Orthorhombic Y2CoRh3B4C2 from first principles

Y2CoRh3B4C2 was derived from YRh2B2C (I4/mmm) by replacing 25% of the Rh by Co in an ordered pattern.

Structure relaxed by r2SCAN in the program VASP. Relaxed separately: the machine-learned potential SevenNet-0.

Computing times, on virtual CPUs of a shared Intel Xeon server
Method | k-points | One run
r2SCAN (VASP) | 7×6×7 | not given
r2SCAN (GPAW) | 7×6×7 | 5.1 min on 8 CPUs
OFR2 (VASP) | 7×6×7 | not given
SevenNet-0 | n/a | under 1 s on 1 CPU
One run is the wall time to compute the 12-atom cell from scratch, at fixed geometry with those k-points, plus any analysis of its bands, orbitals and charges, which differs between methods.

The properties listed below are for a state with no moment on Co. The formation energy's elemental references include diamond-cubic C. The density of states is a broadened average over interpolated bands, and can be 20% or more from the value at the Fermi level itself.

The crystal is orthorhombic (C222). Its primitive cell in fractional coordinates:
a, b, c = 5.233, 5.234, 5.815 Å; α, β, γ = 90°, 63.26°, 90°
B 0.3477 0.0102 0.2884
B 0.8639 0.4898 0.2884
B 0.1361 0.4898 0.7116
B 0.6523 0.0102 0.7116
C 0.5 0.0041 0
C 0 0.4959 0
Y 0 0.9982 0
Y 0.5 0.5018 0
Co 0 0.25 0.5
Rh 0.5 0.75 0.5
Rh 0.5 0.25 0.5
Rh 0 0.75 0.5

Formation energy (eV/atom): r2SCAN gives −0.629, SevenNet-0 gives −0.587
Volume per atom (Å³): r2SCAN gives 11.85, SevenNet-0 gives 12.07
Bulk modulus (GPa): SevenNet-0 gives 197
Density of states within 0.4 eV of E_F (states/eV per atom): r2SCAN gives 0.45

It has no band gap in r2SCAN, and the states at the Fermi level are mainly Rh d and Co d.

At 0 K, SevenNet-0 finds no imaginary vibration in a supercell of 48 atoms. Its r2SCAN energy of mixing from YRh2B2C and YCo2B2C in the I4/mmm structure is +8 meV/atom.